Crystal record: HfZrSnS3Se3 (Cm)

HfZrSnS3Se3 was built from HfZr2S3Se3 (Cm; itself made from ZrS2 by substitution) by replacing 50% of the Zr by Ti in an ordered pattern, then replacing Ti by Sn.

Method
r2SCAN+D3(BJ): meta-GGA DFT (VASP), gave the structure
HSE06+D3(BJ): hybrid DFT (VASP), at the r2SCAN+D3(BJ) geometry

Computing times, on virtual CPUs of a shared Intel Xeon server
Method | k-points | One run
r2SCAN+D3(BJ) (VASP) | 7×4×7 | 4.9 min on 2 CPUs
PBE0 (VASP) | 4×2×4 | 6.6 min on 16 CPUs
HSE06+D3(BJ) (VASP) | 4×2×4 | 4.8 min on 16 CPUs
One run is the wall time to compute the 9-atom cell from scratch, at fixed geometry with those k-points, plus any analysis of its bands, orbitals and charges, which differs between methods.

The formation energy's elemental references include the S8 molecule. Optical values are for the mean permittivity over polarisations, from direct transitions, broadened by 0.1 eV or more, and lack excitons, local fields and phonons. They have a k-mesh of their own (10×6×10), which can leave them a few per cent off. For HSE06+D3(BJ) they come from the transitions of r2SCAN+D3(BJ), all moved by the difference between the direct gaps, which can jump by a few tenths of an eV where that gap changes its k-point or its bands. The onset of absorption is not the band gap. In tests on known crystals, it was typically 23% too low in PBEsol and 8% too low in r2SCAN, but 9% too high with the hybrid HSE06.

Structure
data_HfZrSnS3Se3
_symmetry_space_group_name_H-M 'Cm'
_symmetry_Int_Tables_number 8
_cell_length_a 19.45
_cell_length_b 3.713
_cell_length_c 6.065
_cell_angle_alpha 90
_cell_angle_beta 90.92
_cell_angle_gamma 90
loop_
_atom_site_label
_atom_site_fract_x
_atom_site_fract_y
_atom_site_fract_z
S1 0.8892 0 0.2484
S2 0.2215 0 0.2437
S3 0.5555 0 0.2346
Se1 0.4392 0 0.7499
Se2 0.7805 0 0.7569
Se3 0.113 0 0.7336
Sn1 0.0012 0 0.9951
Zr1 0.6684 0 0.002
Hf1 0.3315 0 0.0358

Properties
Property | r2SCAN+D3(BJ) | HSE06+D3(BJ)
Band gap (eV) | 0.69 | 1.09
Formation energy (eV/atom) | −1.282 | n/a
Volume per atom (Å³) | 24.33 | n/a
Onset of strong absorption (10 per μm), in eV | 1.73 | 2.11

In r2SCAN+D3(BJ) the gap is indirect; the valence edge is mainly Se p and S p. PBE0 typically makes a semiconductor's gap 0.5 eV too wide. The hybrid PBE0 in the program VASP disagrees on the band gap, giving 1.70 eV. All-electron LDA (VWN) in the program FLEUR disagrees on the band gap, giving 0.28 eV.

Stability
At 0 K, the machine-learned potential PET-OMAD-S+D3(BJ) finds no imaginary vibration in a supercell of 72 atoms.